Relaxed structures: SrCeO3

Biaxial strain was applied to SrCeO3 in the (0001) plane. Positive strain is tensile. Indices refer to the conventional cell of the ordered crystal (P3m1). The atoms and the rest of the lattice relaxed, so that the only stress is the imposed one.

SrCeO3 (P3m1), -1% biaxial strain in the (0001) plane, relaxed in PBE (VASP):
{"group": "P3m1", "cell": {"a": 3.823, "c": 6.146}, "sites": [["Ce", "1c", "2/3", "1/3", 0.2557], ["O", "1a", 0, 0, 0.332], ["O", "1b", "1/3", "2/3", 0.0468], ["O", "1c", "2/3", "1/3", 0.6067], ["Sr", "1a", 0, 0, 0.7589]]}

SrCeO3 (P3m1), -2% biaxial strain in the (0001) plane, relaxed in PBE (VASP):
{"group": "P3m1", "cell": {"a": 3.784, "c": 6.209}, "sites": [["Ce", "1c", "2/3", "1/3", 0.2557], ["O", "1a", 0, 0, 0.3335], ["O", "1b", "1/3", "2/3", 0.0469], ["O", "1c", "2/3", "1/3", 0.6051], ["Sr", "1a", 0, 0, 0.7588]]}

SrCeO3 (P3m1), -3% biaxial strain in the (0001) plane, relaxed in PBE (VASP):
{"group": "P3m1", "cell": {"a": 3.746, "c": 6.272}, "sites": [["Ce", "1c", "2/3", "1/3", 0.2556], ["O", "1a", 0, 0, 0.3351], ["O", "1b", "1/3", "2/3", 0.047], ["O", "1c", "2/3", "1/3", 0.6035], ["Sr", "1a", 0, 0, 0.7587]]}

SrCeO3 (P3m1), -3% biaxial strain in the (0001) plane, other dimensions held, relaxed in PBE (VASP):
{"group": "P3m1", "cell": {"a": 3.746, "c": 6.083}, "sites": [["Ce", "1c", "2/3", "1/3", 0.2531], ["O", "1a", 0, 0, 0.3342], ["O", "1b", "1/3", "2/3", 0.044], ["O", "1c", "2/3", "1/3", 0.6071], ["Sr", "1a", 0, 0, 0.7616]]}
